Cubic NaInLiNiH6 from first principles

NaInLiNiH6 was derived from Na2LiCoH6 (Fm-3m) by replacing Co by Ni, then replacing 50% of the Na by In in an ordered pattern.

Method
Structure relaxed by r2SCAN in the program VASP. Also run on that structure: vdW-DF-cx+SOC (VASP). Relaxed separately: PBEsol (VASP).

Computing times, on virtual CPUs of a shared AMD EPYC server
Method | k-points | One run
r2SCAN (VASP) | 7×7×7 | not given
r2SCAN (GPAW) | 7×7×7 | 2.1 min on 6 CPUs
PBEsol (VASP) | 7×7×7 | not given
vdW-DF-cx+SOC (VASP) | 7×7×7 | not given
SCAN (GPAW) | 7×7×7 | 2.6 min on 8 CPUs
MS-PBEl (VASP) | 7×7×7 | not given
PBEsol+DMFT (w2dynamics) | 14×14×14 | not given
One run is the wall time to compute the 10-atom cell from scratch, at fixed geometry with those k-points, plus any analysis of its bands, orbitals and charges, which differs between methods. DMFT's k-points and times are for primitive cells, which can have fewer atoms, and one run covers its bands and all the iterations of its loop.

r2SCAN tends to overstate a metal's moments. The density of states is a broadened average over interpolated bands, and can be 20% or more from the value at the Fermi level itself. The spins were started parallel, and another order may lie lower.

Structure
The crystal is cubic (F-43m). Its primitive cell in JSON:
{"lattice_angstrom": [[0.0, 3.7084, 3.7084], [3.7084, 0.0, 3.7084], [3.7084, 3.7084, 0.0]], "species": ["H", "H", "H", "H", "H", "H", "Li", "In", "Na", "Ni"], "fractional": [[0.7143, 0.2857, 0.2857], [0.2857, 0.7143, 0.7143], [0.2857, 0.7143, 0.2857], [0.7143, 0.2857, 0.7143], [0.2857, 0.2857, 0.7143], [0.7143, 0.7143, 0.2857], [0.0, 0.0, 0.0], [0.25, 0.25, 0.25], [0.75, 0.75, 0.75], [0.5, 0.5, 0.5]]}

Stability
At 0 K, PBEsol finds almost no stiffness against one strain.

Properties
Property | r2SCAN | PBEsol | vdW-DF-cx+SOC
Formation energy (eV/atom) | 0.011 | −0.005 | n/a
Spin moment per atom (μB) | 0.09 | 0.03 | 0.05
Volume per atom (Å³) | 10.20 | 9.95 | n/a
Density of states within 0.4 eV of E_F (states/eV per atom) | 0.17 | 0.25 | 0.24

It has no band gap in r2SCAN. Local-orbital BLYP in the program SIESTA disagrees on the volume per atom, giving 11.43 Å³. The hybrid HSE06 in the program VASP has no result, as it failed a test of convergence. Dynamical mean-field theory (PBEsol+DMFT in w2dynamics; U = 8.5 eV and J = 0.93 eV on Ni d) describes the paramagnet at 600 K. Such results depend on U and J. The paramagnet is a Fermi liquid. It has a mass enhancement of 1.1 and no large unscreened d moment.